Cubic LiCdPdSn from first principles

This crystal was derived from LiMgPtSn (F-43m) by replacing Mg by Cd, then replacing Pt by Pd.

We optimised the atoms and lattice with plane-wave PBEsol in VASP, keeping the symmetry. For comparison we relaxed it with the machine-learned potential PET-MAD-S 1.6 and LDA (Quantum ESPRESSO).

Computing times, on virtual CPUs of a shared Intel Xeon server
Method | k-points | One run
PBEsol (VASP) | 11×11×11 | not given
LDA (Quantum ESPRESSO) | 11×11×11 | 1.8 min on 2 CPUs
PET-MAD-S 1.6 | n/a | under 1 s on 1 CPU
One run is the wall time to compute the 4-atom cell from scratch, at fixed geometry with those k-points, plus any analysis of its bands, orbitals and charges, which differs between methods.

The Fermi velocity is from interpolated bands, which at times puts it 10 to 20% too low. The density of states is a broadened average over interpolated bands, and can be 20% or more from the value at the Fermi level itself.

Property | PBEsol | PET-MAD-S 1.6 | LDA
Formation energy (eV/atom) | −0.478 | −0.465 | −0.503
Volume per atom (Å³) | 17.15 | 17.49 | 16.45
Bulk modulus (GPa) | 86 | 76 | n/a
Density of states at E_F (states/eV per atom) | 0.25 | n/a | 0.24
Shear modulus (GPa) | 29 | 29 | n/a
Highest phonon at Γ (cm⁻¹) | 312 | 310 | n/a
Mean Fermi velocity (10⁵ m/s) | 10.2 | n/a | 10.4

It has no band gap in PBEsol.

At 0 K, PBEsol finds no imaginary vibration at the zone centre.

The crystal is cubic (F-43m). Its primitive cell in fractional coordinates:
a, b, c = 4.595, 4.595, 4.595 Å; α, β, γ = 60°, 60°, 60°
Li 0.75 0.75 0.75
Cd 0.5 0.5 0.5
Sn 0 0 0
Pd 0.25 0.25 0.25